Relaxed structures: NbAs2

The amount of Cr in NbAs2 was varied, by putting it in place of one Nb atom in cells of 48, 30 and 18 atoms. In each cell the atoms and the lattice relaxed.

Cr substituting for Nb in NbAs2 (C2/m), 6.25% Cr, spin-polarized, relaxed in r2SCAN:
48
Lattice="9.3528 0 -0.0275 3.8446 6.8299 -6.8166 -3.8446 6.8299 6.8166" pbc="T T T"
As 7.198 6.83 -6.129
Cr 4.601 6.83 -5.416
As 5.375 5.168 -3.655
As 5.375 8.492 -3.655
As 10.067 6.83 -3.64
As 3.125 3.419 -3.217
As 7.793 5.127 -3.231
As 3.145 6.83 -3.241
As 7.793 8.532 -3.231
As 3.125 10.24 -3.217
Nb 8.63 3.42 -1.367
Nb 3.961 5.132 -1.364
Nb 8.638 6.83 -1.37
Nb 3.961 8.528 -1.364
Nb 8.63 10.24 -1.367
Nb 3.949 1.708 -1.348
Nb 3.949 11.952 -1.348
As 1.286 1.678 -0.703
As 5.98 3.41 -0.726
As 1.297 5.123 -0.725
As 5.978 6.83 -0.727
As 1.297 8.536 -0.725
As 5.98 10.249 -0.726
As 1.286 11.982 -0.703
As 8.074 1.705 0.702
As 3.387 3.422 0.706
As 8.061 5.127 0.691
As 3.385 6.83 0.701
As 8.061 8.533 0.691
As 3.387 10.238 0.706
As 8.074 11.955 0.702
Nb 5.395 1.705 1.324
Nb 0.72 3.408 1.33
Nb 5.393 5.126 1.325
Nb 0.722 6.83 1.335
Nb 5.393 8.534 1.325
Nb 0.72 10.252 1.33
Nb 5.395 11.955 1.324
As 6.226 3.421 3.19
As 1.547 5.12 3.201
As 6.22 6.83 3.195
As 1.547 8.539 3.201
As 6.226 10.239 3.19
As 3.961 5.135 3.599
As -0.718 6.83 3.597
As 3.961 8.525 3.599
Nb 4.806 6.83 5.49
As 2.103 6.83 6.085

Cr substituting for Nb in NbAs2 (C2/m), 6.25% Cr, spin-polarized, relaxed in PBEsol (doubtful):
48
Lattice="9.311 0 0.0001 3.8076 6.7184 -6.7325 -3.8076 6.7184 6.7325" pbc="T T T"
As 7.119 6.718 -6.007
Cr 4.509 6.718 -5.393
As 5.333 5.103 -3.628
As 10.016 6.718 -3.571
As 5.333 8.334 -3.628
As 3.104 3.361 -3.173
As 7.759 5.046 -3.174
As 3.154 6.718 -3.238
As 7.759 8.391 -3.174
As 3.104 10.076 -3.173
Nb 3.929 1.678 -1.312
Nb 8.589 3.35 -1.309
Nb 3.95 5.049 -1.342
Nb 8.601 6.718 -1.323
Nb 3.95 8.388 -1.342
Nb 8.589 10.087 -1.309
Nb 3.929 11.759 -1.312
As 1.292 1.619 -0.668
As 5.956 3.359 -0.732
As 1.302 5.035 -0.734
As 5.965 6.718 -0.727
As 1.302 8.402 -0.734
As 5.956 10.078 -0.732
As 1.292 11.818 -0.668
As 3.362 3.368 0.725
As 8.017 5.039 0.735
As 3.36 6.718 0.715
As 8.017 8.397 0.735
As 3.362 10.069 0.725
As 8.051 1.637 0.77
As 8.051 11.8 0.77
Nb 5.376 1.671 1.32
Nb 0.722 3.346 1.315
Nb 5.37 5.04 1.318
Nb 0.721 6.718 1.318
Nb 5.37 8.397 1.318
Nb 0.722 10.091 1.315
Nb 5.376 11.766 1.32
As 6.196 3.366 3.178
As 1.544 5.037 3.171
As 6.192 6.718 3.176
As 1.544 8.399 3.171
As 6.196 10.071 3.178
As 3.957 5.049 3.57
As -0.706 6.718 3.559
As 3.957 8.387 3.57
Nb 4.794 6.718 5.44
As 2.12 6.718 5.992

Cr substituting for Nb in NbAs2 (C2/m), 6.25% Cr, spin-polarized, relaxed in HISS:
48
Lattice="9.2846 0 -0.0181 3.8099 6.7524 -6.7625 -3.8099 6.7524 6.7625" pbc="T T T"
As 7.153 6.752 -6.073
Cr 4.606 6.752 -5.362
As 5.337 5.077 -3.597
As 9.99 6.752 -3.593
As 5.337 8.428 -3.597
As 3.099 3.37 -3.198
As 7.719 5.068 -3.208
As 3.101 6.752 -3.196
As 7.719 8.437 -3.208
As 3.099 10.135 -3.198
Nb 8.571 3.403 -1.357
Nb 8.572 6.752 -1.353
Nb 8.571 10.102 -1.357
Nb 3.924 1.685 -1.329
Nb 3.933 5.071 -1.344
Nb 3.933 8.433 -1.344
Nb 3.924 11.82 -1.329
As 1.279 1.673 -0.709
As 5.944 3.367 -0.713
As 1.289 5.07 -0.732
As 5.929 6.752 -0.726
As 1.289 8.435 -0.732
As 5.944 10.138 -0.713
As 1.279 11.832 -0.709
As 8.01 1.702 0.7
As 3.358 3.389 0.714
As 7.992 5.072 0.69
As 3.358 6.752 0.711
As 7.992 8.433 0.69
As 3.358 10.116 0.714
As 8.01 11.803 0.7
Nb 5.353 1.686 1.319
Nb 0.708 3.408 1.312
Nb 5.349 5.069 1.32
Nb 0.71 6.752 1.32
Nb 5.349 8.436 1.32
Nb 0.708 10.097 1.312
Nb 5.353 11.819 1.319
As 6.194 3.383 3.179
As 1.543 5.067 3.19
As 6.183 6.752 3.19
As 1.543 8.438 3.19
As 6.194 10.122 3.179
As 3.928 5.077 3.566
As -0.714 6.752 3.564
As 3.928 8.428 3.566
Nb 4.775 6.752 5.447
As 2.104 6.752 6.033

Cr substituting for Nb in NbAs2 (C2/m), 10% Cr, spin-polarized, relaxed in r2SCAN:
30
Lattice="-3.8317 0 6.8131 5.5044 0 6.7941 4.6681 8.5211 -0.0095" pbc="T T T"
As 3.397 6.824 0.723
Cr 0.741 0 1.389
As 1.53 1.655 3.166
As 1.549 5.122 3.206
As 6.198 6.866 3.156
As -0.696 0 3.565
As 3.954 5.114 3.587
Nb 4.785 6.834 5.441
Nb 0.117 1.687 5.451
Nb 4.786 3.414 5.456
Nb 0.118 5.107 5.466
As 2.116 0 6.087
As 2.136 3.393 6.087
As 6.805 5.128 6.078
As 2.127 6.849 6.102
As -0.49 0 7.497
As 4.233 1.698 7.526
As -0.451 3.4 7.523
As 4.217 5.121 7.514
Nb 1.548 1.693 8.145
Nb 6.223 3.407 8.126
Nb 1.555 5.114 8.135
Nb 6.216 6.828 8.135
As 2.373 0 10.008
As 2.385 3.399 10.01
As 0.118 1.684 10.409
As 4.791 3.407 10.391
As 4.786 6.837 10.4
Nb 0.976 0 12.308
As 2.963 1.672 12.906

Cr substituting for Nb in NbAs2 (C2/m), 10% Cr, spin-polarized, relaxed in PBEsol:
30
Lattice="-3.7943 0 6.7242 5.4956 0 6.7306 4.645 8.3742 0.0032" pbc="T T T"
As 3.393 6.74 0.774
Cr 0.703 0 1.33
As 1.517 1.609 3.111
As 6.162 6.765 3.114
As 1.54 5.034 3.175
As -0.66 0 3.489
As 3.948 5.027 3.559
Nb 0.133 1.657 5.393
Nb 4.777 3.343 5.418
Nb 0.132 5.031 5.415
Nb 4.778 6.718 5.396
As 2.135 0 5.994
As 2.147 3.339 5.994
As 6.792 5.035 5.997
As -2.496 1.617 6.05
As 2.149 6.757 6.053
As -0.498 0 7.442
As 4.244 1.634 7.502
As -0.434 3.348 7.462
As 4.211 5.026 7.465
Nb 1.564 1.661 8.047
Nb 6.217 3.342 8.045
Nb 1.572 5.032 8.042
Nb 6.209 6.713 8.05
As 2.388 0 9.895
As 2.391 3.34 9.903
As 0.15 1.655 10.282
As 4.799 3.347 10.287
As 4.795 6.72 10.285
Nb 1.004 0 12.161

Cr substituting for Nb in NbAs2 (C2/m), 16.7% Cr, spin-polarized, relaxed in r2SCAN:
18
Lattice="-4.6639 -5.0993 0.011 -4.6639 5.0993 0.011 3.8304 0 -6.7922" pbc="T T T"
As -2.111 -3.406 -6.056
As -2.16 0 -6.093
As -2.111 3.406 -6.056
Nb -0.122 -1.698 -5.45
Cr -4.768 0 -5.379
Nb -0.122 1.698 -5.45
As -3.967 -1.656 -3.614
As 0.708 0 -3.596
As -3.967 1.656 -3.614
As -1.556 -1.682 -3.189
As -6.194 0 -3.22
As -1.556 1.682 -3.189
Nb -5.382 -1.689 -1.337
Nb -0.688 0 -1.294
Nb -5.382 1.689 -1.337
As -3.358 -3.416 -0.678
As -3.381 0 -0.704
As -3.358 3.416 -0.678

Cr substituting for Nb in NbAs2 (C2/m), 16.7% Cr, spin-polarized, relaxed in PBEsol (doubtful):
18
Lattice="-4.6261 -5.0198 -0.0047 -4.6261 5.0198 -0.0047 3.7768 0 -6.6893" pbc="T T T"
As -2.196 0 -5.976
As -2.102 -3.383 -5.933
As -2.102 3.383 -5.933
Nb -0.137 -1.674 -5.383
Cr -4.77 0 -5.378
Nb -0.137 1.674 -5.383
As -3.969 -1.616 -3.601
As 0.692 0 -3.554
As -3.969 1.616 -3.601
As -1.552 -1.657 -3.151
As -6.125 0 -3.218
As -1.552 1.657 -3.151
Nb -5.342 -1.669 -1.324
Nb -0.683 0 -1.286
Nb -5.342 1.669 -1.324
As -3.323 -3.391 -0.679
As -3.347 0 -0.736
As -3.323 3.391 -0.679

Cr substituting for Nb in NbAs2 (C2/m), 16.7% Cr, spin-polarized, relaxed in r2SCAN+rVV10:
18
Lattice="-4.6516 -5.0772 0.0093 -4.6516 5.0772 0.0093 3.818 0 -6.7673" pbc="T T T"
As -2.163 0 -6.066
As -2.108 -3.395 -6.027
As -2.108 3.395 -6.027
Nb -0.123 -1.691 -5.431
Cr -4.758 0 -5.366
Nb -0.123 1.691 -5.431
As -3.958 -1.647 -3.605
As 0.708 0 -3.582
As -3.958 1.647 -3.605
As -1.555 -1.675 -3.179
As -6.178 0 -3.215
As -1.555 1.675 -3.179
Nb -5.369 -1.683 -1.334
Nb -0.686 0 -1.29
Nb -5.369 1.683 -1.334
As -3.347 -3.403 -0.68
As -3.369 0 -0.709
As -3.347 3.403 -0.68
